Crystal record: VMo3S7Te (P3m1)

This crystal was modelled from TaMo3S7Te (P3m1; itself made from MoS2 by substitution) by replacing Ta by V.

Method
VASP relaxed the cell in r2SCAN+D3(BJ), with PBE PAW potentials (S, V_sv, Mo_sv, Te), a 500 eV cutoff, Gaussian smearing of 0.1 eV. That geometry also served for BEEF-vdW (VASP). A copy was also relaxed with rev-vdW-DF2 (VASP).

Computing times, on virtual CPUs of a shared AMD EPYC server
Method | k-points | One run
r2SCAN+D3(BJ) (VASP) | 12×12×1 | not given
r2SCAN+D3(BJ) (GPAW) | 12×12×1 | 14 min on 8 CPUs
rev-vdW-DF2 (VASP) | 12×12×1 | not given
BEEF-vdW (VASP) | 12×12×1 | not given
PBEsol+DMFT (w2dynamics) | 12×12×2 | not given
One run is the wall time to compute the 12-atom cell from scratch, at fixed geometry with those k-points, plus any analysis of its bands, orbitals and charges, which differs between methods. DMFT's k-points and times are for primitive cells, which can have fewer atoms, and one run covers its bands and all the iterations of its loop.

r2SCAN+D3(BJ) tends to overstate a metal's moments. The formation energy's elemental references include the S8 molecule. BEEF-vdW is a GGA with nonlocal correlation for dispersion forces, fitted with surface chemistry in mind. The density of states is a broadened average over interpolated bands, and can be 20% or more from the value at the Fermi level itself. The spins were started parallel, and another order may lie lower.

Properties
Formation energy (eV/atom): r2SCAN+D3(BJ) gives −0.943, rev-vdW-DF2 gives −0.915
Spin moment per atom (μB): r2SCAN+D3(BJ) gives 0.08, rev-vdW-DF2 gives 0.05, BEEF-vdW gives 0.07
Volume per atom (Å³): r2SCAN+D3(BJ) gives 18.52, rev-vdW-DF2 gives 18.40
Density of states within 0.4 eV of E_F (states/eV per atom): r2SCAN+D3(BJ) gives 0.16, rev-vdW-DF2 gives 0.29, BEEF-vdW gives 0.23

It has no band gap in r2SCAN+D3(BJ), and the states at the Fermi level are mainly V d. Dynamical mean-field theory (PBEsol+DMFT in w2dynamics; U = 3.2 eV and J = 0.53 eV on Mo d; U = 4.9 eV and J = 0.64 eV on V d; a static U of 3 eV on S p and 2 eV on Te p) describes the paramagnet at 600 K. Such results depend on U and J, and some true Mott insulators stay metals. The paramagnet is a metal whose quasiparticles are damped, so its mass enhancement is rough. It has a mass enhancement of 1.4 and no large unscreened d moment.

Structure
The crystal is trigonal (P3m1). Its primitive cell in extended XYZ format, in Å:
12
Lattice="1.6073 2.7838 0 1.6073 -2.7838 0 0 0 -24.8346" pbc="T T T"
S 1.607 0.928 -4.406
S 0 0 -11.08
S 1.607 0.928 -1.476
S 0 0 -20.176
S 1.607 0.928 -17.125
S 0 0 -23.254
S 1.607 0.928 -14.049
Mo 1.607 0.928 -9.583
Mo 0 0 -15.585
Mo 1.607 0.928 -21.714
Te 0 0 -7.623
V 0 0 -2.937